Relaxed structures: HfZr2Ti2O10

Hydrostatic pressure was applied to HfZr2Ti2O10. The atoms and the lattice relaxed at each pressure.

HfZr2Ti2O10 (R3m), unstable to distortion according to a learned potential, relaxed in r2SCAN (VASP):
{"group": "R3m", "cell": {"a": 3.539, "c": 42.478}, "sites": [["Hf", "3a", 0, 0, 0.8038], ["O", "3a", 0, 0, 0.0493], ["O", "3a", 0, 0, 0.1543], ["O", "3a", 0, 0, 0.2489], ["O", "3a", 0, 0, 0.3477], ["O", "3a", 0, 0, 0.4532], ["O", "3a", 0, 0, 0.5504], ["O", "3a", 0, 0, 0.6451], ["O", "3a", 0, 0, 0.752], ["O", "3a", 0, 0, 0.8546], ["O", "3a", 0, 0, 0.9446], ["Ti", "3a", 0, 0, 0.2026], ["Ti", "3a", 0, 0, 0.5966], ["Zr", "3a", 0, 0, 0.4005], ["Zr", "3a", 0, 0, 0.9962]]}

HfZr2Ti2O10 (R3m), unstable to distortion according to a learned potential, relaxed in PBEsol (VASP):
{"group": "R3m", "cell": {"a": 3.527, "c": 42.228}, "sites": [["Hf", "3a", 0, 0, 0.8038], ["O", "3a", 0, 0, 0.0492], ["O", "3a", 0, 0, 0.1544], ["O", "3a", 0, 0, 0.249], ["O", "3a", 0, 0, 0.3476], ["O", "3a", 0, 0, 0.4531], ["O", "3a", 0, 0, 0.5504], ["O", "3a", 0, 0, 0.6451], ["O", "3a", 0, 0, 0.7519], ["O", "3a", 0, 0, 0.8549], ["O", "3a", 0, 0, 0.9445], ["Ti", "3a", 0, 0, 0.2028], ["Ti", "3a", 0, 0, 0.5966], ["Zr", "3a", 0, 0, 0.4004], ["Zr", "3a", 0, 0, 0.9962]]}

HfZr2Ti2O10 (R3m), at 5 GPa, relaxed in r2SCAN (VASP):
{"group": "R3m", "cell": {"a": 3.518, "c": 42.212}, "sites": [["Hf", "3a", 0, 0, 0.1962], ["O", "3a", 0, 0, 0.0554], ["O", "3a", 0, 0, 0.1453], ["O", "3a", 0, 0, 0.248], ["O", "3a", 0, 0, 0.3549], ["O", "3a", 0, 0, 0.4497], ["O", "3a", 0, 0, 0.5468], ["O", "3a", 0, 0, 0.6523], ["O", "3a", 0, 0, 0.751], ["O", "3a", 0, 0, 0.8457], ["O", "3a", 0, 0, 0.9507], ["Ti", "3a", 0, 0, 0.4033], ["Ti", "3a", 0, 0, 0.7974], ["Zr", "3a", 0, 0, 0.0037], ["Zr", "3a", 0, 0, 0.5995]]}

HfZr2Ti2O10 (R3m), at 5 GPa, relaxed in PBEsol (VASP):
{"group": "R3m", "cell": {"a": 3.505, "c": 41.956}, "sites": [["Hf", "3a", 0, 0, 0.8039], ["O", "3a", 0, 0, 0.0491], ["O", "3a", 0, 0, 0.1544], ["O", "3a", 0, 0, 0.2492], ["O", "3a", 0, 0, 0.3477], ["O", "3a", 0, 0, 0.4531], ["O", "3a", 0, 0, 0.5503], ["O", "3a", 0, 0, 0.6451], ["O", "3a", 0, 0, 0.7519], ["O", "3a", 0, 0, 0.855], ["O", "3a", 0, 0, 0.9444], ["Ti", "3a", 0, 0, 0.2028], ["Ti", "3a", 0, 0, 0.5966], ["Zr", "3a", 0, 0, 0.4004], ["Zr", "3a", 0, 0, 0.9962]]}

HfZr2Ti2O10 (R3m), at 10 GPa, relaxed in r2SCAN (VASP):
{"group": "R3m", "cell": {"a": 3.498, "c": 41.97}, "sites": [["Hf", "3a", 0, 0, 0.1962], ["O", "3a", 0, 0, 0.0554], ["O", "3a", 0, 0, 0.1453], ["O", "3a", 0, 0, 0.248], ["O", "3a", 0, 0, 0.3549], ["O", "3a", 0, 0, 0.4497], ["O", "3a", 0, 0, 0.5469], ["O", "3a", 0, 0, 0.6523], ["O", "3a", 0, 0, 0.7509], ["O", "3a", 0, 0, 0.8457], ["O", "3a", 0, 0, 0.9508], ["Ti", "3a", 0, 0, 0.4033], ["Ti", "3a", 0, 0, 0.7974], ["Zr", "3a", 0, 0, 0.0037], ["Zr", "3a", 0, 0, 0.5995]]}

HfZr2Ti2O10 (R3m), at 10 GPa, relaxed in PBEsol (VASP):
{"group": "R3m", "cell": {"a": 3.486, "c": 41.7}, "sites": [["Hf", "3a", 0, 0, 0.1961], ["O", "3a", 0, 0, 0.0556], ["O", "3a", 0, 0, 0.1449], ["O", "3a", 0, 0, 0.2481], ["O", "3a", 0, 0, 0.3549], ["O", "3a", 0, 0, 0.4498], ["O", "3a", 0, 0, 0.5469], ["O", "3a", 0, 0, 0.6523], ["O", "3a", 0, 0, 0.7507], ["O", "3a", 0, 0, 0.8456], ["O", "3a", 0, 0, 0.9509], ["Ti", "3a", 0, 0, 0.4034], ["Ti", "3a", 0, 0, 0.7972], ["Zr", "3a", 0, 0, 0.0038], ["Zr", "3a", 0, 0, 0.5996]]}

HfZr2Ti2O10 (R3m), at 15 GPa, relaxed in r2SCAN (VASP):
{"group": "R3m", "cell": {"a": 3.48, "c": 41.738}, "sites": [["Hf", "3a", 0, 0, 0.8038], ["O", "3a", 0, 0, 0.0491], ["O", "3a", 0, 0, 0.1543], ["O", "3a", 0, 0, 0.2492], ["O", "3a", 0, 0, 0.3478], ["O", "3a", 0, 0, 0.4531], ["O", "3a", 0, 0, 0.5502], ["O", "3a", 0, 0, 0.6451], ["O", "3a", 0, 0, 0.752], ["O", "3a", 0, 0, 0.8548], ["O", "3a", 0, 0, 0.9445], ["Ti", "3a", 0, 0, 0.2026], ["Ti", "3a", 0, 0, 0.5967], ["Zr", "3a", 0, 0, 0.4005], ["Zr", "3a", 0, 0, 0.9963]]}

HfZr2Ti2O10 (R3m), at 15 GPa, relaxed in PBEsol (VASP):
{"group": "R3m", "cell": {"a": 3.468, "c": 41.46}, "sites": [["Hf", "3a", 0, 0, 0.8039], ["O", "3a", 0, 0, 0.049], ["O", "3a", 0, 0, 0.1544], ["O", "3a", 0, 0, 0.2494], ["O", "3a", 0, 0, 0.3477], ["O", "3a", 0, 0, 0.453], ["O", "3a", 0, 0, 0.5501], ["O", "3a", 0, 0, 0.6451], ["O", "3a", 0, 0, 0.7519], ["O", "3a", 0, 0, 0.8551], ["O", "3a", 0, 0, 0.9443], ["Ti", "3a", 0, 0, 0.2028], ["Ti", "3a", 0, 0, 0.5967], ["Zr", "3a", 0, 0, 0.4004], ["Zr", "3a", 0, 0, 0.9962]]}
